Relaxed structures: Sr2Sn4Sb3As

In Sr2Sn4Sb3As, every Sn atom was replaced by Ge or Pb. Each began in the structure of Sr2Sn4Sb3As, and the atoms and the lattice relaxed within its symmetry.

Sr2Sn4Sb3As (Cm), relaxed in PBEsol (our DFT code):
{"group": "Cm", "cell": {"a": 18.28, "b": 4.412, "c": 7.615, "beta": 98.1}, "sites": [["As", "2a", 0.1117, 0.5, 0.2038], ["Sb", "2a", 0.1151, 0, 0.7047], ["Sb", "2a", 0.3861, 0.5, 0.298], ["Sb", "2a", 0.3876, 0, 0.7931], ["Sn", "2a", 0.1874, 0, 0.3799], ["Sn", "2a", 0.1905, 0.5, 0.915], ["Sn", "2a", 0.3037, 0.5, 0.604], ["Sn", "2a", 0.3073, 0, 0.0989], ["Sr", "2a", 0.0042, 0.5, 0.4936], ["Sr", "2a", 0.0064, 0, 0.009]]}

Sr2Sn4Sb3As (Cm), relaxed in AM05 (SIESTA):
{"group": "Cm", "cell": {"a": 18.443, "b": 4.436, "c": 7.656, "beta": 98.07}, "sites": [["As", "2a", 0.1111, 0.5, 0.2037], ["Sb", "2a", 0.1151, 0, 0.7046], ["Sb", "2a", 0.3862, 0.5, 0.2978], ["Sb", "2a", 0.3876, 0, 0.7934], ["Sn", "2a", 0.1877, 0, 0.3804], ["Sn", "2a", 0.1908, 0.5, 0.9145], ["Sn", "2a", 0.3039, 0.5, 0.604], ["Sn", "2a", 0.3072, 0, 0.0989], ["Sr", "2a", 0.004, 0.5, 0.4941], ["Sr", "2a", 0.0063, 0, 0.0086]]}

Sr2Ge4Sb3As (Cm), relaxed in HSE06 (our DFT code):
{"group": "Cm", "cell": {"a": 18.079, "b": 4.189, "c": 7.273, "beta": 97.73}, "sites": [["As", "2a", 0.1218, 0.5, 0.2091], ["Ge", "2a", 0.1918, 0, 0.3796], ["Ge", "2a", 0.1937, 0.5, 0.921], ["Ge", "2a", 0.3013, 0.5, 0.5989], ["Ge", "2a", 0.3015, 0, 0.0981], ["Sb", "2a", 0.1269, 0, 0.7082], ["Sb", "2a", 0.3756, 0.5, 0.2901], ["Sb", "2a", 0.3757, 0, 0.7915], ["Sr", "2a", 0.0035, 0.5, 0.4965], ["Sr", "2a", 0.008, 0, 0.0071]]}

Sr2Ge4Sb3As (Cm), relaxed in AM05 (SIESTA):
{"group": "Cm", "cell": {"a": 17.702, "b": 4.227, "c": 7.314, "beta": 97.93}, "sites": [["As", "2a", 0.3786, 0, 0.7922], ["Ge", "2a", 0.1998, 0.5, 0.901], ["Ge", "2a", 0.2004, 0, 0.3989], ["Ge", "2a", 0.3049, 0, 0.0805], ["Ge", "2a", 0.3071, 0.5, 0.6225], ["Sb", "2a", 0.1236, 0.5, 0.2073], ["Sb", "2a", 0.1241, 0, 0.7076], ["Sb", "2a", 0.3729, 0.5, 0.2936], ["Sr", "2a", 0.492, 0.5, 0.993], ["Sr", "2a", 0.4965, 0, 0.5034]]}

Sr2Pb4Sb3As (Cm), relaxed in HSE06 (our DFT code):
{"group": "Cm", "cell": {"a": 19.709, "b": 4.495, "c": 7.794, "beta": 97.55}, "sites": [["As", "2a", 0.3984, 0, 0.799], ["Pb", "2a", 0.1825, 0.5, 0.8975], ["Pb", "2a", 0.1848, 0, 0.3928], ["Pb", "2a", 0.3189, 0, 0.085], ["Pb", "2a", 0.3233, 0.5, 0.6264], ["Sb", "2a", 0.1046, 0.5, 0.2043], ["Sb", "2a", 0.1063, 0, 0.7006], ["Sb", "2a", 0.3906, 0.5, 0.2966], ["Sr", "2a", 0.4947, 0.5, 0.9926], ["Sr", "2a", 0.4959, 0, 0.5052]]}

Sr2Pb4Sb3As (Cm), relaxed in AM05 (SIESTA):
{"group": "Cm", "cell": {"a": 19.214, "b": 4.519, "c": 7.813, "beta": 97.85}, "sites": [["As", "2a", 0.1009, 0.5, 0.2006], ["Pb", "2a", 0.179, 0, 0.3743], ["Pb", "2a", 0.1831, 0.5, 0.9149], ["Pb", "2a", 0.3128, 0.5, 0.6067], ["Pb", "2a", 0.3157, 0, 0.1023], ["Sb", "2a", 0.1091, 0, 0.7028], ["Sb", "2a", 0.3943, 0.5, 0.3006], ["Sb", "2a", 0.3957, 0, 0.7957], ["Sr", "2a", 0.0042, 0.5, 0.495], ["Sr", "2a", 0.0052, 0, 0.0072]]}

Sr2Ge4Sb3As (Cm), held on the lattice of Sr2Sn4Sb3As, relaxed in PBEsol (our DFT code):
{"group": "Cm", "cell": {"a": 18.281, "b": 4.412, "c": 7.614, "beta": 98.1}, "sites": [["As", "2a", 0.1195, 0.5, 0.2057], ["Ge", "2a", 0.1876, 0, 0.3736], ["Ge", "2a", 0.19, 0.5, 0.9214], ["Ge", "2a", 0.3045, 0, 0.1011], ["Ge", "2a", 0.3059, 0.5, 0.6017], ["Sb", "2a", 0.1266, 0, 0.708], ["Sb", "2a", 0.3767, 0.5, 0.2919], ["Sb", "2a", 0.3768, 0, 0.7933], ["Sr", "2a", 0.0042, 0.5, 0.4967], ["Sr", "2a", 0.0081, 0, 0.0066]]}

Sr2Ge4Sb3As (Cm), held on the lattice of Sr2Sn4Sb3As, relaxed in r2SCAN (our DFT code):
{"group": "Cm", "cell": {"a": 18.707, "b": 4.443, "c": 7.68, "beta": 97.96}, "sites": [["As", "2a", 0.1156, 0.5, 0.2039], ["Ge", "2a", 0.1817, 0, 0.3728], ["Ge", "2a", 0.1846, 0.5, 0.9193], ["Ge", "2a", 0.3105, 0, 0.1031], ["Ge", "2a", 0.3122, 0.5, 0.6033], ["Sb", "2a", 0.123, 0, 0.7082], ["Sb", "2a", 0.3803, 0.5, 0.2927], ["Sb", "2a", 0.3806, 0, 0.7941], ["Sr", "2a", 0.0043, 0.5, 0.4964], ["Sr", "2a", 0.0071, 0, 0.0064]]}

Sr2Ge4Sb3As (Cm), held on the lattice of Sr2Sn4Sb3As, relaxed in HSE06 (our DFT code):
{"group": "Cm", "cell": {"a": 18.724, "b": 4.424, "c": 7.666, "beta": 97.85}, "sites": [["As", "2a", 0.1181, 0.5, 0.2062], ["Ge", "2a", 0.1832, 0, 0.3752], ["Ge", "2a", 0.1865, 0.5, 0.9209], ["Ge", "2a", 0.3084, 0, 0.1003], ["Ge", "2a", 0.3098, 0.5, 0.6015], ["Sb", "2a", 0.1249, 0, 0.7098], ["Sb", "2a", 0.3786, 0.5, 0.2904], ["Sb", "2a", 0.3789, 0, 0.7925], ["Sr", "2a", 0.0044, 0.5, 0.4967], ["Sr", "2a", 0.0074, 0, 0.0065]]}

Sr2Ge4Sb3As (Cm), held on the lattice of Sr2Sn4Sb3As, relaxed in AM05 (SIESTA):
{"group": "Cm", "cell": {"a": 18.442, "b": 4.436, "c": 7.657, "beta": 98.07}, "sites": [["As", "2a", 0.1175, 0.5, 0.205], ["Ge", "2a", 0.186, 0, 0.3736], ["Ge", "2a", 0.1888, 0.5, 0.9195], ["Ge", "2a", 0.3064, 0, 0.1021], ["Ge", "2a", 0.3074, 0.5, 0.6025], ["Sb", "2a", 0.1254, 0, 0.7076], ["Sb", "2a", 0.3782, 0.5, 0.2926], ["Sb", "2a", 0.3783, 0, 0.7937], ["Sr", "2a", 0.0043, 0.5, 0.4972], ["Sr", "2a", 0.0077, 0, 0.0062]]}
